Relaxed structures: GaAlAs2

In GaAlAs2, every Al atom was replaced by In or Sb. Each began in the structure of GaAlAs2, and the atoms and the lattice relaxed within its symmetry.

GaAlAs2 (R-3m), relaxed in SOGGA (VASP):
{"group": "R-3m", "cell": {"a": 3.732, "c": 18.138}, "sites": [["Al", "3a", 0, 0, 0], ["As", "6c", 0, 0, 0.2519], ["Ga", "3b", 0, 0, 0.5]]}

GaAlAs2 (R-3m), relaxed in HSE06 (our DFT code):
{"group": "R-3m", "cell": {"a": 3.739, "c": 18.43}, "sites": [["Al", "3a", 0, 0, 0], ["As", "6c", 0, 0, 0.2523], ["Ga", "3b", 0, 0, 0.5]]}

GaInAs2 (R-3m), relaxed in SOGGA (VASP):
{"group": "R-3m", "cell": {"a": 3.861, "c": 18.837}, "sites": [["As", "6c", 0, 0, 0.2422], ["Ga", "3b", 0, 0, 0.5], ["In", "3a", 0, 0, 0]]}

GaInAs2 (R-3m), relaxed in HSE06 (our DFT code):
{"group": "R-3m", "cell": {"a": 3.871, "c": 19.252}, "sites": [["As", "6c", 0, 0, 0.2428], ["Ga", "3b", 0, 0, 0.5], ["In", "3a", 0, 0, 0]]}

GaSbAs2 (R-3m), unstable to distortion according to a learned potential, relaxed in SOGGA (VASP):
{"group": "R-3m", "cell": {"a": 3.888, "c": 19.067}, "sites": [["As", "6c", 0, 0, 0.2428], ["Ga", "3b", 0, 0, 0.5], ["Sb", "3a", 0, 0, 0]]}

GaSbAs2 (R-3m), unstable to distortion according to a learned potential, relaxed in r2SCAN (our DFT code):
{"group": "R-3m", "cell": {"a": 3.935, "c": 19.299}, "sites": [["As", "6c", 0, 0, 0.2436], ["Ga", "3b", 0, 0, 0.5], ["Sb", "3a", 0, 0, 0]]}

GaSbAs2 (R-3m), unstable to distortion according to a learned potential, relaxed in HSE06 (our DFT code):
{"group": "R-3m", "cell": {"a": 3.933, "c": 19.163}, "sites": [["As", "6c", 0, 0, 0.2437], ["Ga", "3b", 0, 0, 0.5], ["Sb", "3a", 0, 0, 0]]}

GaSbAs2 (R-3m), held on the lattice of GaAlAs2, relaxed in PBEsol (our DFT code):
{"group": "R-3m", "cell": {"a": 3.747, "c": 18.218}, "sites": [["As", "6c", 0, 0, 0.2419], ["Ga", "3b", 0, 0, 0.5], ["Sb", "3a", 0, 0, 0]]}

GaSbAs2 (R-3m), held on the lattice of GaAlAs2, relaxed in SOGGA (VASP):
{"group": "R-3m", "cell": {"a": 3.732, "c": 18.139}, "sites": [["As", "6c", 0, 0, 0.2416], ["Ga", "3b", 0, 0, 0.5], ["Sb", "3a", 0, 0, 0]]}

GaSbAs2 (R-3m), held on the lattice of GaAlAs2, relaxed in r2SCAN (our DFT code):
{"group": "R-3m", "cell": {"a": 3.76, "c": 18.298}, "sites": [["As", "6c", 0, 0, 0.2423], ["Ga", "3b", 0, 0, 0.5], ["Sb", "3a", 0, 0, 0]]}

GaSbAs2 (R-3m), held on the lattice of GaAlAs2, relaxed in HSE06 (our DFT code):
{"group": "R-3m", "cell": {"a": 3.751, "c": 18.316}, "sites": [["As", "6c", 0, 0, 0.2425], ["Ga", "3b", 0, 0, 0.5], ["Sb", "3a", 0, 0, 0]]}
